Relaxed structures: Cd2ZnWO6

Shear strain was applied to Cd2ZnWO6 between [001] and [010]. The strain is the decrease of the right angle between them, in hundredths of a radian. Indices refer to the conventional cell of the ordered crystal (P21/c). Only the atoms relaxed in the strained cells.

Cd2ZnWO6 (P21/c), relaxed in HSE06 (VASP):
{"group": "P2_1/c", "cell": {"a": 5.381, "b": 5.51, "c": 9.482, "beta": 124.46}, "sites": [["Cd", "4e", 0.2602, 0.545, 0.2496], ["O", "4e", 0.1618, 0.5423, 0.7648], ["O", "4e", 0.259, 0.1888, 0.5491], ["O", "4e", 0.3789, 0.7119, 0.5599], ["W", "2d", 0.5, 0, 0.5], ["Zn", "2a", 0, 0, 0]]}

Cd2ZnWO6 (P21/c), relaxed in PBEsol (VASP):
{"group": "P2_1/c", "cell": {"a": 5.363, "b": 5.499, "c": 9.437, "beta": 124.47}, "sites": [["Cd", "4e", 0.2613, 0.5473, 0.2501], ["O", "4e", 0.158, 0.542, 0.7623], ["O", "4e", 0.2567, 0.1893, 0.55], ["O", "4e", 0.3784, 0.7087, 0.5603], ["W", "2d", 0.5, 0, 0.5], ["Zn", "2a", 0, 0, 0]]}

Cd2ZnWO6 (P21/c), relaxed in r2SCAN (VASP):
{"group": "P2_1/c", "cell": {"a": 5.381, "b": 5.518, "c": 9.465, "beta": 124.59}, "sites": [["Cd", "4e", 0.2612, 0.5467, 0.2499], ["O", "4e", 0.1595, 0.5406, 0.7625], ["O", "4e", 0.2578, 0.1899, 0.5495], ["O", "4e", 0.3763, 0.7103, 0.559], ["W", "2d", 0.5, 0, 0.5], ["Zn", "2a", 0, 0, 0]]}

Cd2ZnWO6 (P21/c), +1.5% shear strain between [001] and [010], relaxed in HSE06 (VASP):
{"group": "P-1", "cell": {"a": 5.381, "b": 5.51, "c": 7.819, "alpha": 90.71, "beta": 90.12, "gamma": 90.49}, "sites": [["Cd", "2i", 0.0117, 0.5461, 0.7508], ["Cd", "2i", 0.4905, 0.0438, 0.7503], ["O", "2i", 0.1025, 0.0415, 0.2649], ["O", "2i", 0.1815, 0.29, 0.56], ["O", "2i", 0.2099, 0.3092, 0.9503], ["O", "2i", 0.2897, 0.8129, 0.5484], ["O", "2i", 0.3192, 0.7863, 0.9401], ["O", "2i", 0.3962, 0.5431, 0.2351], ["W", "1b", 0, 0, 0.5], ["W", "1e", 0.5, 0.5, 0], ["Zn", "1a", 0, 0, 0], ["Zn", "1h", 0.5, 0.5, 0.5]]}

Cd2ZnWO6 (P21/c), +1.5% shear strain between [001] and [010], relaxed in PBEsol (VASP):
{"group": "P-1", "cell": {"a": 5.363, "b": 5.499, "c": 7.781, "alpha": 90.71, "beta": 90.17, "gamma": 90.49}, "sites": [["Cd", "2i", 0.0122, 0.5484, 0.7504], ["Cd", "2i", 0.4899, 0.0461, 0.7507], ["O", "2i", 0.1037, 0.0413, 0.2623], ["O", "2i", 0.1824, 0.293, 0.5604], ["O", "2i", 0.2064, 0.3089, 0.9492], ["O", "2i", 0.2929, 0.8123, 0.5493], ["O", "2i", 0.3185, 0.7895, 0.9398], ["O", "2i", 0.395, 0.5428, 0.2377], ["W", "1b", 0, 0, 0.5], ["W", "1e", 0.5, 0.5, 0], ["Zn", "1a", 0, 0, 0], ["Zn", "1h", 0.5, 0.5, 0.5]]}

Cd2ZnWO6 (P21/c), +1.5% shear strain between [001] and [010], relaxed in r2SCAN (VASP):
{"group": "P-1", "cell": {"a": 5.381, "b": 5.518, "c": 7.792, "alpha": 90.71, "beta": 90.06, "gamma": 90.49}, "sites": [["Cd", "2i", 0.0122, 0.5478, 0.7506], ["Cd", "2i", 0.4899, 0.0455, 0.7505], ["O", "2i", 0.1024, 0.0398, 0.2625], ["O", "2i", 0.1832, 0.2914, 0.5591], ["O", "2i", 0.208, 0.3084, 0.9497], ["O", "2i", 0.2913, 0.8118, 0.5488], ["O", "2i", 0.3177, 0.788, 0.9411], ["O", "2i", 0.3963, 0.5411, 0.2375], ["W", "1b", 0, 0, 0.5], ["W", "1e", 0.5, 0.5, 0], ["Zn", "1a", 0, 0, 0], ["Zn", "1h", 0.5, 0.5, 0.5]]}

Cd2ZnWO6 (P21/c), +3% shear strain between [001] and [010], relaxed in HSE06 (VASP):
{"group": "P-1", "cell": {"a": 5.381, "b": 5.51, "c": 7.819, "alpha": 91.41, "beta": 90.11, "gamma": 90.97}, "sites": [["Cd", "2i", 0.0127, 0.5471, 0.7512], ["Cd", "2i", 0.4916, 0.0426, 0.7509], ["O", "2i", 0.102, 0.0407, 0.265], ["O", "2i", 0.182, 0.2917, 0.5601], ["O", "2i", 0.21, 0.3071, 0.9495], ["O", "2i", 0.2892, 0.8146, 0.5477], ["O", "2i", 0.3192, 0.7844, 0.94], ["O", "2i", 0.3953, 0.5438, 0.2351], ["W", "1b", 0, 0, 0.5], ["W", "1e", 0.5, 0.5, 0], ["Zn", "1a", 0, 0, 0], ["Zn", "1h", 0.5, 0.5, 0.5]]}

Cd2ZnWO6 (P21/c), +3% shear strain between [001] and [010], relaxed in PBEsol (VASP):
{"group": "P-1", "cell": {"a": 5.363, "b": 5.5, "c": 7.781, "alpha": 91.41, "beta": 90.16, "gamma": 90.97}, "sites": [["Cd", "2i", 0.0132, 0.5495, 0.7509], ["Cd", "2i", 0.491, 0.0449, 0.7513], ["O", "2i", 0.1032, 0.0406, 0.2624], ["O", "2i", 0.1831, 0.2947, 0.5605], ["O", "2i", 0.2064, 0.307, 0.9484], ["O", "2i", 0.2924, 0.8139, 0.5486], ["O", "2i", 0.3187, 0.7877, 0.9398], ["O", "2i", 0.3942, 0.5434, 0.2377], ["W", "1b", 0, 0, 0.5], ["W", "1e", 0.5, 0.5, 0], ["Zn", "1a", 0, 0, 0], ["Zn", "1h", 0.5, 0.5, 0.5]]}

Cd2ZnWO6 (P21/c), +3% shear strain between [001] and [010], relaxed in r2SCAN (VASP):
{"group": "P-1", "cell": {"a": 5.381, "b": 5.519, "c": 7.792, "alpha": 91.42, "beta": 90.06, "gamma": 90.97}, "sites": [["Cd", "2i", 0.0132, 0.5488, 0.751], ["Cd", "2i", 0.491, 0.0443, 0.7511], ["O", "2i", 0.1019, 0.0391, 0.2626], ["O", "2i", 0.1839, 0.293, 0.5593], ["O", "2i", 0.2079, 0.3066, 0.9489], ["O", "2i", 0.2908, 0.8133, 0.5481], ["O", "2i", 0.318, 0.7864, 0.9412], ["O", "2i", 0.3956, 0.5418, 0.2375], ["W", "1b", 0, 0, 0.5], ["W", "1e", 0.5, 0.5, 0], ["Zn", "1a", 0, 0, 0], ["Zn", "1h", 0.5, 0.5, 0.5]]}

Cd2ZnWO6 (P21/c), +4.5% shear strain between [001] and [010], relaxed in HSE06 (VASP):
{"group": "P-1", "cell": {"a": 5.381, "b": 5.511, "c": 7.82, "alpha": 92.12, "beta": 90.11, "gamma": 91.46}, "sites": [["Cd", "2i", 0.0136, 0.5482, 0.7516], ["Cd", "2i", 0.4926, 0.0414, 0.7515], ["O", "2i", 0.1016, 0.0398, 0.2651], ["O", "2i", 0.1828, 0.2934, 0.5603], ["O", "2i", 0.2103, 0.3048, 0.9487], ["O", "2i", 0.2886, 0.8161, 0.5471], ["O", "2i", 0.3191, 0.7824, 0.9399], ["O", "2i", 0.3943, 0.5445, 0.235], ["W", "1b", 0, 0, 0.5], ["W", "1e", 0.5, 0.5, 0], ["Zn", "1a", 0, 0, 0], ["Zn", "1h", 0.5, 0.5, 0.5]]}

Cd2ZnWO6 (P21/c), +4.5% shear strain between [001] and [010], relaxed in PBEsol (VASP):
{"group": "P-1", "cell": {"a": 5.364, "b": 5.5, "c": 7.782, "alpha": 92.12, "beta": 90.15, "gamma": 91.46}, "sites": [["Cd", "2i", 0.0141, 0.5506, 0.7512], ["Cd", "2i", 0.4921, 0.0436, 0.752], ["O", "2i", 0.1028, 0.0398, 0.2625], ["O", "2i", 0.1838, 0.2963, 0.5607], ["O", "2i", 0.2064, 0.305, 0.9475], ["O", "2i", 0.2917, 0.8153, 0.5479], ["O", "2i", 0.3188, 0.786, 0.9398], ["O", "2i", 0.3933, 0.544, 0.2377], ["W", "1b", 0, 0, 0.5], ["W", "1e", 0.5, 0.5, 0], ["Zn", "1a", 0, 0, 0], ["Zn", "1h", 0.5, 0.5, 0.5]]}

Cd2ZnWO6 (P21/c), +4.5% shear strain between [001] and [010], relaxed in r2SCAN (VASP):
{"group": "P-1", "cell": {"a": 5.382, "b": 5.519, "c": 7.793, "alpha": 92.12, "beta": 90.05, "gamma": 91.46}, "sites": [["Cd", "2i", 0.014, 0.5499, 0.7514], ["Cd", "2i", 0.4921, 0.0431, 0.7517], ["O", "2i", 0.1014, 0.0384, 0.2627], ["O", "2i", 0.1846, 0.2946, 0.5595], ["O", "2i", 0.2078, 0.3047, 0.9481], ["O", "2i", 0.2901, 0.8147, 0.5474], ["O", "2i", 0.3183, 0.7847, 0.9413], ["O", "2i", 0.3947, 0.5424, 0.2374], ["W", "1b", 0, 0, 0.5], ["W", "1e", 0.5, 0.5, 0], ["Zn", "1a", 0, 0, 0], ["Zn", "1h", 0.5, 0.5, 0.5]]}
